Crystal record: Hf3ZnO (Cmcm)

Hf3ZnO was modelled from Zr3ZnO (Cmcm) by replacing Zr by Hf.

Method
We optimised the atoms and lattice with plane-wave r2SCAN, keeping the symmetry. For comparison we relaxed it with the hybrid HSE06, PBEsol and the machine-learned potential MACE-MPA-0.

Computing times, on virtual CPUs of a shared AMD EPYC server
Method | k-points | One run
r2SCAN | 10×10×4 | 3 min on 1 CPU
PBEsol | 10×10×4 | 2.3 min on 1 CPU
r2SCAN (second run) | 10×10×4 | 68 s on 2 CPUs
HSE06 | 10×10×4 | 64 s on 16 CPUs
MACE-MPA-0 | n/a | under 1 s on 1 CPU
One run is the wall time to compute the 10-atom cell from scratch, at fixed geometry with those k-points, plus any analysis of its bands, orbitals and charges, which differs between methods.

HSE06 tends to make a metal's bands too wide and its moments too large, so a GGA is often nearer to measurement. The density of states is a broadened average over interpolated bands, and can be 20% or more from the value at the Fermi level itself.

Properties
Property | r2SCAN | HSE06 | PBEsol | MACE-MPA-0
Formation energy (eV/atom) | −1.228 | −1.139 | −1.187 | −1.180
Volume per atom (Å³) | 16.17 | 16.36 | 15.88 | 16.29
Bulk modulus (GPa) | 161 | n/a | 160 | 163
Density of states within 0.4 eV of E_F (states/eV per atom) | 0.54 | 0.41 | 0.61 | n/a
Shear modulus (GPa) | 91 | n/a | 85 | 65
Debye temperature from elasticity (K) | 350 | n/a | 339 | 300

It has no band gap in r2SCAN, and the states at the Fermi level are mainly Hf d. It has none in HSE06 either.

Stability
At 0 K, PBEsol finds no imaginary vibration at the zone centre.

Structure
The crystal is orthorhombic, Cmcm (No. 63), with a = 3.352 Å, b = 11.052 Å, c = 8.730 Å. Its sites are O 4a (0, 0, 0); Zn 4c (0, 0.2509, 1/4); Hf 4c (0, 0.0513, 3/4), 8f (0, 0.6329, 0.046).